Relaxed structures: NaYP2O7

In NaYP2O7, one P atom in 8 (site 1 of 2) was replaced by Si, Ge or Sb. All runs used one cell of 44 atoms, in which the atoms and the lattice relaxed.

NaYP2O7 (P21), relaxed in HSE06:
{"group": "P2_1", "cell": {"a": 7.091, "b": 5.402, "c": 8.72, "beta": 110.25}, "sites": [["Na", "2a", 0.1633, 0.4973, 0.0551], ["O", "2a", 0.0236, 0.244, 0.2114], ["O", "2a", 0.0249, 0.784, 0.2305], ["O", "2a", 0.1267, 0.0433, 0.4892], ["O", "2a", 0.2789, 0.0519, 0.0281], ["O", "2a", 0.3527, 0.0221, 0.3292], ["O", "2a", 0.3737, 0.6446, 0.7727], ["O", "2a", 0.4946, 0.7062, 0.1892], ["P", "2a", 0.1218, 0.0212, 0.3161], ["P", "2a", 0.4439, 0.9799, 0.1864], ["Y", "2a", 0.2106, 0.0023, 0.7532]]}

NaYP2O7 (P21), relaxed in r2SCAN:
{"group": "P2_1", "cell": {"a": 7.08, "b": 5.325, "c": 8.68, "beta": 110.77}, "sites": [["Na", "2a", 0.165, 0.4983, 0.0524], ["O", "2a", 0.0237, 0.2436, 0.2017], ["O", "2a", 0.0355, 0.7783, 0.2326], ["O", "2a", 0.1269, 0.0587, 0.4865], ["O", "2a", 0.2873, 0.0597, 0.0287], ["O", "2a", 0.3577, 0.6285, 0.7677], ["O", "2a", 0.3604, 0.0308, 0.3321], ["O", "2a", 0.4889, 0.6947, 0.1903], ["P", "2a", 0.1266, 0.0251, 0.3141], ["P", "2a", 0.4501, 0.9763, 0.1886], ["Y", "2a", 0.2066, 0.0027, 0.7517]]}

Si substituting for P (site 1 of 2) in NaYP2O7 (P21), 1 in 8, spin-polarized, relaxed in HSE06:
44
Lattice="-7.1723 5.3259 -0.0142 -7.1574 -5.306 -0.0217 4.1187 0.0003 8.2566" pbc="T T T"
O -12.369 0.348 0.179
Na -6.159 -2.669 0.348
O -5.285 0.306 0.26
Na -6.167 2.636 0.387
O -4.243 -1.59 1.536
P -11.675 -0.082 1.465
P -4.587 -0.107 1.544
O -4.264 3.72 1.499
O -7.705 -4.038 1.634
O -10.403 0.698 1.729
O -7.618 1.37 1.796
O -7.705 -1.133 1.904
O -0.539 -1.078 1.852
O -3.405 0.761 1.892
Y -9.49 -2.603 2
Y -9.475 2.681 1.997
P -7.255 0.135 2.62
O -5.657 0.107 2.721
O -12.658 0.239 2.657
Si 0.029 0.183 2.726
O -7.734 0.239 4.04
O -2.533 -2.433 4.178
O -0.49 0.324 4.19
O -2.53 2.893 4.195
P -2.978 -2.552 5.611
O -4.58 -2.534 5.55
O -4.584 2.833 5.552
P -2.981 2.772 5.625
Y -7.927 0.026 6.196
O -2.54 -3.839 6.296
Y -0.775 0.025 6.255
O -2.572 1.487 6.326
O -6.858 -1.925 6.356
O 0.305 -1.941 6.407
O -2.562 -1.368 6.475
O -2.551 3.957 6.486
P -5.654 -2.755 6.726
O -5.957 1.055 6.663
P -5.657 2.544 6.711
O 1.193 1.064 6.789
Na 3.129 -0.028 7.702
Na -4.056 -0.014 7.776
O -4.978 -2.293 8.008
O -4.976 2.943 8.013

Si substituting for P (site 1 of 2) in NaYP2O7 (P21), 1 in 8, spin-polarized, relaxed in PBEsol:
44
Lattice="-7.1076 5.3472 -0.012 -7.0969 -5.3327 -0.0005 4.0695 -0.013 8.2119" pbc="T T T"
O -12.278 0.328 0.201
O -5.239 0.314 0.251
Na -6.087 -2.671 0.382
Na -6.115 2.697 0.41
O -11.282 -1.609 1.484
O -4.178 -1.603 1.522
P -11.556 -0.096 1.491
P -4.504 -0.106 1.525
O -7.572 -3.942 1.687
O -10.281 0.706 1.74
O -3.297 0.757 1.848
O -7.522 1.371 1.777
O -7.627 4.179 1.808
O -7.605 -1.127 1.882
Y -9.357 -2.621 2.023
Y -9.353 2.705 2.007
P -7.156 0.142 2.623
Si -0.009 0.147 2.628
O -5.55 0.122 2.744
O -12.545 0.196 2.694
O -7.66 0.241 4.044
O -0.577 0.261 4.112
O -2.493 -2.448 4.176
O -2.478 2.924 4.185
O -4.588 -2.554 5.498
O -4.588 2.819 5.483
P -2.976 -2.572 5.607
P -2.976 2.78 5.608
Y -7.912 0.003 6.191
Y -0.815 0.007 6.213
O -2.55 -3.87 6.303
O -2.569 1.479 6.306
O -6.863 -1.952 6.359
O 0.245 -1.956 6.384
O -2.584 -1.376 6.486
O -2.584 3.971 6.497
O -5.954 1.032 6.626
P -5.646 -2.796 6.701
O 1.142 1.038 6.717
P -5.648 2.53 6.673
Na 3.049 -0.026 7.746
Na -4.062 -0.012 7.777
O -4.939 -2.355 7.985
O -4.937 2.913 7.975

Si substituting for P (site 1 of 2) in NaYP2O7 (P21), 1 in 8, spin-polarized, relaxed in r2SCAN:
44
Lattice="-7.1488 5.2479 0.0023 -7.134 -5.2283 0.0003 4.0832 -0.0039 8.1994" pbc="T T T"
O -12.284 0.364 0.218
Na -6.123 -2.619 0.347
O -5.221 0.337 0.273
Na -6.15 2.623 0.38
O -4.272 -1.627 1.537
P -11.612 -0.108 1.505
P -4.532 -0.123 1.55
O -4.296 3.602 1.51
O -7.638 -3.94 1.61
O -7.565 1.348 1.749
O -10.29 0.598 1.773
O -7.63 4.137 1.844
O -7.601 -1.145 1.911
O -3.289 0.663 1.897
Y -9.438 -2.553 2.024
Y -9.429 2.65 2.02
P -7.183 0.145 2.615
O -5.584 0.153 2.741
Si 0.045 0.189 2.68
O -12.587 0.259 2.694
O -7.698 0.278 4.022
O -0.512 0.364 4.134
O -2.547 -2.353 4.178
O -2.545 2.917 4.191
O -4.63 -2.458 5.512
O -4.635 2.83 5.509
P -3.025 -2.496 5.603
P -3.028 2.755 5.61
Y -7.942 0.034 6.178
Y -0.81 0.04 6.207
O -2.61 -3.8 6.272
O -6.948 -1.979 6.324
O -2.642 1.447 6.284
O 0.196 -1.988 6.354
O -2.606 -1.332 6.496
O -2.599 3.909 6.513
O -5.923 0.981 6.629
P -5.69 -2.734 6.696
O 1.207 0.99 6.741
P -5.693 2.485 6.673
Na 3.087 -0.023 7.713
Na -4.068 0.003 7.782
O -5.032 -2.228 7.973
O -5.025 2.918 7.975

Ge substituting for P (site 1 of 2) in NaYP2O7 (P21), 1 in 8, spin-polarized, relaxed in HSE06:
44
Lattice="-7.1769 5.3398 -0.0236 -7.1864 -5.3525 -0.0217 4.1337 0.0022 8.2773" pbc="T T T"
O -12.401 0.249 0.173
O -5.297 0.256 0.295
Na -6.233 -2.695 0.356
Na -6.161 2.596 0.372
P -11.653 -0.167 1.431
O -7.786 -4.114 1.472
O -4.258 3.677 1.499
O -4.263 -1.646 1.569
P -4.6 -0.159 1.582
O -10.341 0.583 1.602
O -7.63 1.319 1.792
O -7.721 -1.188 1.927
O -3.419 0.706 1.93
O -7.628 4.046 1.861
Y -9.491 -2.701 1.988
Y -9.53 2.58 1.985
P -7.277 0.086 2.629
O -12.537 0.25 2.671
Ge 0.059 0.225 2.724
O -5.68 0.056 2.75
O -7.775 0.215 4.04
O -2.556 -2.485 4.172
O -2.55 2.858 4.189
O -0.544 0.398 4.271
O -4.591 -2.57 5.562
P -2.989 -2.549 5.615
O -4.586 2.845 5.575
P -2.98 2.804 5.628
Y -7.949 0.032 6.2
O -2.52 -3.805 6.341
O -6.858 -1.896 6.348
Y -0.79 0.056 6.319
O 0.33 -1.877 6.445
O -2.592 -1.33 6.435
O -2.554 1.559 6.395
O -2.562 4.032 6.43
P -5.673 -2.742 6.741
O -6.006 1.105 6.679
P -5.664 2.583 6.734
O 1.172 1.132 6.832
Na 3.131 0.041 7.668
Na -4.122 -0.01 7.819
O -4.995 -2.266 8.015
O -4.977 2.956 8.044

Ge substituting for P (site 1 of 2) in NaYP2O7 (P21), 1 in 8, spin-polarized, relaxed in PBEsol:
44
Lattice="-7.1293 5.3406 -0.0266 -7.1257 -5.3353 -0.0139 4.0999 -0.0114 8.2644" pbc="T T T"
O -12.301 0.318 0.164
Na -6.088 -2.667 0.348
O -5.26 0.297 0.283
Na -6.146 2.679 0.395
P -11.559 -0.112 1.442
O -4.158 -1.605 1.534
O -4.244 3.696 1.48
O -7.655 -3.902 1.559
P -4.509 -0.114 1.551
O -10.222 0.615 1.621
O -7.65 4.081 1.739
O -7.52 1.345 1.794
O -7.612 -1.147 1.883
O -3.323 0.771 1.883
Y -9.414 -2.6 2.002
Y -9.38 2.653 1.996
P -7.162 0.111 2.64
Ge 0.001 0.159 2.656
O -12.458 0.293 2.682
O -5.561 0.081 2.776
O -7.689 0.208 4.051
O -2.528 -2.484 4.181
O -0.591 0.308 4.242
O -2.503 2.904 4.195
O -4.599 -2.559 5.541
O -4.6 2.817 5.512
P -2.986 -2.569 5.624
P -2.986 2.78 5.624
Y -7.936 -0.006 6.203
O -2.541 -3.851 6.341
Y -0.795 0.03 6.297
O -6.895 -1.964 6.356
O -2.569 1.5 6.357
O 0.271 -1.937 6.47
O -2.582 -1.36 6.479
O -2.597 3.988 6.493
O -5.982 1.021 6.604
P -5.665 -2.77 6.745
P -5.656 2.512 6.701
O 1.169 1.063 6.829
Na -4.101 0 7.817
Na 3.077 -0.025 7.805
O -4.983 -2.262 8.016
O -4.929 2.834 8.01

Ge substituting for P (site 1 of 2) in NaYP2O7 (P21), 1 in 8, spin-polarized, relaxed in r2SCAN:
44
Lattice="-7.1751 5.2383 0.0063 -7.1649 -5.2244 -0.0118 4.1042 0.0102 8.2255" pbc="T T T"
O -12.311 0.359 0.207
Na -6.113 -2.609 0.314
O -5.234 0.328 0.312
Na -6.191 2.609 0.367
O -7.721 -3.915 1.474
P -11.619 -0.126 1.476
O -4.352 3.572 1.518
O -4.256 -1.627 1.558
P -4.537 -0.127 1.587
O -10.244 0.501 1.688
O -7.574 1.315 1.748
O -7.661 4.053 1.798
O -7.608 -1.178 1.925
O -3.312 0.681 1.944
Y -9.497 -2.526 2.015
Y -9.462 2.591 2.025
P -7.198 0.117 2.625
Ge 0.071 0.21 2.709
O -12.497 0.339 2.707
O -5.603 0.122 2.774
O -7.741 0.265 4.02
O -2.576 -2.361 4.178
O -0.554 0.473 4.24
O -2.581 2.92 4.205
O -4.647 -2.447 5.537
O -4.659 2.852 5.536
P -3.039 -2.48 5.611
P -3.051 2.765 5.628
Y -7.982 0.036 6.18
O -2.613 -3.777 6.288
O -6.982 -1.972 6.315
Y -0.815 0.075 6.283
O -2.668 1.465 6.32
O 0.203 -1.95 6.391
O -2.617 -1.31 6.493
O -2.613 3.923 6.524
O -5.967 0.989 6.603
P -5.717 -2.702 6.718
P -5.722 2.488 6.69
O 1.219 1.019 6.811
Na 3.095 -0.024 7.721
Na -4.114 0.029 7.794
O -5.085 -2.149 7.988
O -5.049 2.873 8.004

Sb substituting for P (site 1 of 2) in NaYP2O7 (P21), 1 in 8, relaxed in HSE06:
44
Lattice="-7.1416 5.4707 -0.0103 -7.1518 -5.4845 -0.0241 4.1076 0.0143 8.2692" pbc="T T T"
O -12.403 0.149 0.18
O -5.192 0.175 0.346
Na -6.243 -2.646 0.373
Na -6.175 2.619 0.494
O -7.765 -4.119 1.38
P -11.573 -0.218 1.397
O -10.273 0.547 1.513
O -4.227 3.759 1.518
O -4.097 -1.66 1.655
P -4.498 -0.193 1.651
O -7.58 1.145 1.681
O -7.616 3.906 1.919
Y -9.445 -2.746 1.989
O -7.626 -1.337 2.006
O -3.371 0.746 2.001
Y -9.384 2.557 2.01
P -7.221 -0.004 2.615
Sb -0.047 0.086 2.618
O -12.427 0.228 2.673
O -5.624 -0.007 2.786
O -7.773 0.225 3.998
O -2.509 -2.562 4.188
O -2.514 2.91 4.196
O -0.623 0.476 4.299
O -4.56 -2.579 5.563
P -2.958 -2.567 5.625
O -4.562 2.821 5.553
P -2.962 2.891 5.631
Y -7.994 0.057 6.163
O -6.808 -1.811 6.31
O -2.509 -3.813 6.387
O 0.438 -1.736 6.44
O -2.561 -1.324 6.416
Y -0.794 0.117 6.391
O -2.637 4.185 6.37
O -2.471 1.699 6.451
O -6.173 1.262 6.618
P -5.662 -2.693 6.732
P -5.659 2.685 6.717
O 1.106 1.321 6.841
Na 3.039 0.087 7.603
Na -4.225 0.075 7.832
O -4.988 -2.215 8.008
O -4.936 2.918 8.032

Sb substituting for P (site 1 of 2) in NaYP2O7 (P21), 1 in 8, relaxed in PBEsol:
44
Lattice="-7.1182 5.4263 0.0222 -7.1298 -5.4417 -0.0286 4.0784 0.0427 8.2051" pbc="T T T"
O -12.348 0.181 0.211
O -5.154 0.206 0.35
Na -6.14 -2.64 0.37
Na -6.132 2.62 0.469
O -7.721 -4.065 1.314
P -11.518 -0.231 1.429
O -4.231 3.687 1.533
O -4.096 -1.682 1.647
O -10.184 0.498 1.556
O -7.535 1.15 1.629
P -4.456 -0.192 1.657
O -7.571 3.858 1.928
Y -9.391 -2.712 1.988
O -7.565 -1.342 2.012
O -3.288 0.715 2.013
Y -9.34 2.527 2.034
P -7.181 0.017 2.601
Sb -0.04 0.104 2.595
O -12.353 0.238 2.728
O -5.575 0.029 2.812
O -7.766 0.286 3.978
O -2.501 -2.48 4.151
O -2.518 2.967 4.18
O -0.667 0.569 4.258
O -4.591 -2.522 5.491
O -4.603 2.872 5.504
P -2.978 -2.515 5.589
P -2.991 2.903 5.615
Y -7.994 0.079 6.135
O -2.535 -3.783 6.338
O -6.871 -1.818 6.259
Y -0.828 0.142 6.34
O 0.318 -1.754 6.369
O -2.595 -1.277 6.414
O -2.533 1.669 6.41
O -2.646 4.17 6.413
O -6.134 1.219 6.601
P -5.685 -2.668 6.681
P -5.689 2.678 6.688
O 1.096 1.283 6.794
Na 2.991 0.08 7.589
Na -4.207 0.095 7.761
O -5.011 -2.162 7.958
O -4.964 2.966 8.004

Sb substituting for P (site 1 of 2) in NaYP2O7 (P21), 1 in 8, relaxed in r2SCAN:
44
Lattice="-7.133 5.3575 0.0935 -7.1623 -5.3963 -0.0126 4.0418 0.0911 8.1223" pbc="T T T"
O -12.321 0.216 0.292
Na -6.142 -2.666 0.416
O -5.103 0.241 0.395
Na -6.169 2.571 0.51
O -7.77 -4.074 1.294
P -11.563 -0.275 1.518
O -7.564 1.068 1.568
O -4.295 3.601 1.557
O -4.154 -1.7 1.674
P -4.459 -0.205 1.705
O -10.209 0.386 1.711
Y -9.43 -2.697 2.023
O -7.549 -1.385 2.1
O -3.275 0.648 2.103
Y -9.364 2.447 2.116
O -7.568 3.758 2.057
P -7.197 0.006 2.601
Sb -0.056 0.095 2.59
O -5.601 0.047 2.823
O -12.424 0.188 2.79
O -7.81 0.371 3.941
O -2.549 -2.372 4.145
O -0.695 0.674 4.206
O -2.589 3.043 4.194
O -4.652 -2.424 5.461
O -4.667 2.957 5.519
P -3.047 -2.435 5.566
P -3.06 2.938 5.617
Y -8.051 0.124 6.122
O -6.962 -1.809 6.184
O -2.627 -3.716 6.285
O 0.219 -1.746 6.263
Y -0.877 0.197 6.296
O -2.657 -1.226 6.416
O -2.64 1.674 6.367
O -2.672 4.156 6.455
P -5.757 -2.608 6.625
O -6.128 1.217 6.576
O 1.102 1.297 6.721
P -5.757 2.69 6.673
Na 2.965 0.12 7.495
Na -4.238 0.124 7.657
O -5.126 -2.074 7.902
O -5.076 3.015 7.995
